Relaxed structures: Al7As6Sb

One point defect at a time was put into Al7As6Sb: Al vacancy (site 2 of 7); As interstitial; H interstitial. The perfect cell has 42 atoms. Its lattice was held, and the atoms relaxed.

A neutral Al vacancy (site 2 of 7) in Al7As6Sb (R3m), 42-atom cell, relaxed in r2SCAN (VASP):
41
Lattice="-6.0961 -3.5196 0 0 7.0392 0 2.032 -1.1732 -23.2607" pbc="T T T"
Al -1.923 -0.589 -23.056
Al -0.451 1.96 -23.056
Al -3.654 2.109 -23.115
As -2.021 -1.15 -20.613
As -4.047 2.337 -20.639
As -0.015 2.325 -20.613
Al -4.057 0.003 -19.82
Al 0.005 -0.003 -19.791
Al -2.031 3.512 -19.82
As -4.072 -0.005 -17.338
As 0.013 -0.008 -17.318
As -2.031 3.529 -17.338
Al -4.06 -2.345 -16.524
Al -2.032 1.173 -16.547
Al 0.001 4.688 -16.524
As -2.031 1.173 -14.063
As -4.062 -2.346 -14.048
As 0.001 4.691 -14.048
Al -2.031 -1.172 -13.253
Al -4.061 2.345 -13.253
Al 0 2.345 -13.253
As -2.031 -1.174 -10.776
As -4.061 2.345 -10.773
As 0.001 2.346 -10.776
Al -4.062 -0.002 -9.974
Al 0 0 -9.979
Al -2.029 3.519 -9.974
As -4.061 -0.007 -7.494
As -0.006 0.004 -7.501
As -2.025 3.52 -7.494
Al -4.066 -2.364 -6.708
Al -2.041 1.178 -6.691
Al 0.014 4.703 -6.708
As -4.085 -2.29 -4.235
As -2.015 1.163 -4.214
As -0.059 4.683 -4.235
Al -2.054 -1.166 -3.31
Al -0.017 2.361 -3.31
Sb -4.121 2.379 -2.911
Sb -2.061 -1.254 -0.656
Sb 0.055 2.412 -0.656

A neutral Al vacancy (site 2 of 7) in Al7As6Sb (R3m), 42-atom cell, relaxed in PBEsol (VASP):
41
Lattice="-6.0988 -3.5211 0 0 7.0422 0 2.0329 -1.1737 -23.2641" pbc="T T T"
Al -1.981 -0.581 -23.103
Al -0.487 2.006 -23.103
Al -3.595 2.075 -23.135
As -2.026 -1.152 -20.652
As -4.045 2.336 -20.668
As -0.015 2.33 -20.652
Al -4.057 0.003 -19.839
Al 0.001 -0.001 -19.826
Al -2.031 3.513 -19.839
As -4.075 -0.007 -17.355
As -2.031 3.533 -17.355
As 0.015 -0.008 -17.345
Al -2.032 1.173 -16.566
Al -4.062 -2.348 -16.535
Al 0.002 4.692 -16.535
As -4.065 -2.348 -14.055
As -2.033 1.174 -14.076
As 0.001 4.694 -14.055
Al -2.032 -1.171 -13.257
Al -4.062 2.345 -13.254
Al -0.002 2.345 -13.257
As -2.033 -1.173 -10.775
As -4.064 2.346 -10.768
As -0.001 2.347 -10.775
Al -4.066 -0.002 -9.966
Al -0.002 0.001 -9.968
Al -2.031 3.522 -9.966
As -4.065 -0.01 -7.48
As -0.011 0.006 -7.484
As -2.024 3.526 -7.48
Al -4.068 -2.368 -6.684
Al -2.049 1.183 -6.673
Al 0.017 4.707 -6.684
As -4.079 -2.312 -4.203
As -2.021 1.167 -4.189
As -0.037 4.689 -4.203
Al -2.046 -1.17 -3.298
Al -0.01 2.357 -3.298
Sb -4.095 2.364 -2.834
Sb -2.05 -1.218 -0.643
Sb 0.03 2.384 -0.643

A neutral As interstitial in Al7As6Sb (R3m), 42-atom cell, spin-polarized, relaxed in r2SCAN (VASP):
43
Lattice="-6.0961 -3.5196 0 0 7.0392 0 2.032 -1.1732 -23.2607" pbc="T T T"
Sb -2.024 1.057 -23.202
Al 1.858 -1.212 -22.883
Al 0.189 2.304 -22.874
Al -2.027 -1.468 -22.761
As -4.103 2.266 -20.433
As 0.046 2.266 -20.426
As -2.029 -1.365 -20.337
Al -0.013 -0.091 -19.651
Al -4.042 -0.089 -19.649
Al -2.03 3.365 -19.62
As -4.053 -0.045 -17.221
As -0.006 -0.047 -17.223
As -2.032 3.434 -17.199
Al -4.062 -2.394 -16.473
Al -0.001 4.642 -16.476
Al -2.028 1.111 -16.431
As -4.064 -2.343 -14.042
As -2.028 1.169 -14.013
As -0.005 4.695 -14.047
Al -2.033 -1.17 -13.27
Al -4.068 2.351 -13.294
Al 0.004 2.358 -13.276
As -4.068 2.399 -10.874
As -2.033 -1.111 -10.843
As -0.002 2.413 -10.847
Al -4.066 0.07 -10.082
Al 0.013 0.067 -10.11
Al -2.05 3.584 -10.109
As 0.035 0.113 -7.686
As -2.075 3.632 -7.686
As -4.069 0.144 -7.649
Al -4.068 -2.181 -6.875
Al -1.984 1.287 -6.945
Al -0.058 4.808 -6.942
As -1.918 1.442 -4.532
As -0.13 4.963 -4.528
As -4.07 -2.027 -4.416
Al -4.074 2.625 -4.031
Al -2.081 -0.843 -3.558
Al 0.032 2.673 -3.569
As -4.046 1.153 -2.221
Sb 0.026 2.225 -0.873
Sb -2.046 5.738 -0.866

A neutral As interstitial in Al7As6Sb (R3m), 42-atom cell, spin-polarized, relaxed in PBEsol (VASP):
43
Lattice="-6.0988 -3.5211 0 0 7.0422 0 2.0329 -1.1737 -23.2641" pbc="T T T"
Sb -1.997 0.973 -23.248
Al 0.226 2.232 -22.891
Al 1.872 5.75 -22.908
Al -2.006 -1.553 -22.766
As -4.091 2.219 -20.457
As 0.047 2.22 -20.444
As -2.024 -1.412 -20.341
Al -4.038 -0.132 -19.667
Al -0.005 -0.136 -19.672
Al -2.026 3.315 -19.627
As -4.05 -0.07 -17.232
As -0.001 -0.073 -17.237
As -2.03 3.406 -17.202
Al -4.061 -2.419 -16.482
Al 0.002 4.621 -16.486
Al -2.024 1.083 -16.432
As -0.007 4.694 -14.052
As -4.066 -2.347 -14.045
As -2.028 1.164 -14.01
Al -2.036 -1.174 -13.265
Al -4.072 2.349 -13.297
Al 0.004 2.359 -13.274
As -4.076 2.417 -10.871
As -2.039 -1.09 -10.833
As -0.006 2.437 -10.84
Al -4.073 0.091 -10.066
Al 0.009 0.09 -10.104
Al -2.059 3.606 -10.104
As 0.026 0.157 -7.675
As -2.09 3.674 -7.677
As -4.082 0.184 -7.625
Al -1.997 1.333 -6.93
Al -0.072 4.855 -6.934
Al -4.079 -2.145 -6.85
As -1.903 1.568 -4.513
As -0.178 5.087 -4.522
As -4.082 -1.959 -4.389
Al -4.098 2.685 -4.015
Al -2.134 -0.709 -3.521
Al 0.062 2.811 -3.538
As -4.055 1.056 -2.289
Sb 0.056 2.15 -0.9
Sb -2.037 5.663 -0.89

A neutral H interstitial in Al7As6Sb (R3m), 42-atom cell, relaxed in r2SCAN (VASP):
43
Lattice="-6.0961 -3.5196 0 0 7.0392 0 2.032 -1.1732 -23.2607" pbc="T T T"
Al -4.065 2.347 -23.014
Al 0 2.347 -23.014
Al -2.033 -1.173 -22.941
As -4.065 2.346 -20.568
As 0 2.347 -20.568
As -2.033 -1.173 -20.516
Al -4.071 0.004 -19.752
Al 0.006 0.004 -19.754
Al -2.033 3.512 -19.754
As -4.068 0.002 -17.306
As 0.003 0.002 -17.309
As -2.032 3.516 -17.309
Al -4.063 -2.347 -16.508
Al -2.031 1.172 -16.508
Al -0.003 4.695 -16.508
As -4.063 -2.35 -14.063
As -2.029 1.174 -14.063
As -0.005 4.696 -14.063
Al -2.038 -1.17 -13.261
Al -4.064 2.34 -13.264
Al 0.005 2.35 -13.264
As -2.04 -1.169 -10.817
As -4.064 2.337 -10.82
As 0.008 2.351 -10.82
Al -4.064 0 -9.983
Al 0.001 0 -10.037
Al -2.032 3.519 -10.037
As 0.001 0 -7.604
As -2.032 3.519 -7.604
As -4.064 0 -7.516
Al -4.064 -2.379 -6.769
Al -2.004 1.189 -6.769
Al -0.027 4.709 -6.77
As -4.063 -2.581 -4.334
As -1.829 1.29 -4.334
As -0.202 4.81 -4.335
Al -5.761 -0.98 -3.572
Al -2.363 -0.982 -3.574
Al -4.064 1.96 -3.572
H -4.066 0.001 -3.069
Sb -2.051 -1.162 -0.891
Sb -4.065 2.326 -0.89
Sb 0.018 2.357 -0.89

A neutral H interstitial in Al7As6Sb (R3m), 42-atom cell, relaxed in PBEsol (VASP):
43
Lattice="-6.0988 -3.5211 0 0 7.0422 0 2.0329 -1.1737 -23.2641" pbc="T T T"
Al -2.034 -1.173 -22.951
Al -4.066 2.347 -23.028
Al 0 2.348 -23.028
As -4.066 2.347 -20.578
As 0 2.348 -20.578
As -2.034 -1.173 -20.52
Al -4.074 0.005 -19.76
Al 0.007 0.005 -19.763
Al -2.033 3.512 -19.763
As -4.07 0.002 -17.308
As 0.004 0.002 -17.313
As -2.033 3.517 -17.313
Al -4.064 -2.348 -16.512
Al -2.032 1.172 -16.512
Al -0.004 4.697 -16.512
As -4.065 -2.351 -14.063
As -2.029 1.175 -14.063
As -0.006 4.698 -14.062
Al -2.04 -1.17 -13.262
Al -4.066 2.34 -13.265
Al 0.006 2.351 -13.265
As -2.042 -1.168 -10.813
As -4.065 2.336 -10.816
As 0.01 2.353 -10.816
Al -4.066 0 -9.976
Al 0.001 0 -10.037
Al -2.033 3.52 -10.037
As 0.001 0 -7.599
As -2.032 3.521 -7.599
As -4.065 0 -7.504
Al -4.065 -2.38 -6.764
Al -2.005 1.189 -6.764
Al -0.027 4.71 -6.764
As -4.065 -2.602 -4.326
As -1.812 1.3 -4.326
As -0.219 4.822 -4.326
Al -5.749 -0.972 -3.581
Al -2.382 -0.972 -3.581
Al -4.065 1.943 -3.581
H -4.066 0 -3.041
Sb -2.053 -1.162 -0.908
Sb -4.066 2.325 -0.907
Sb 0.019 2.359 -0.907
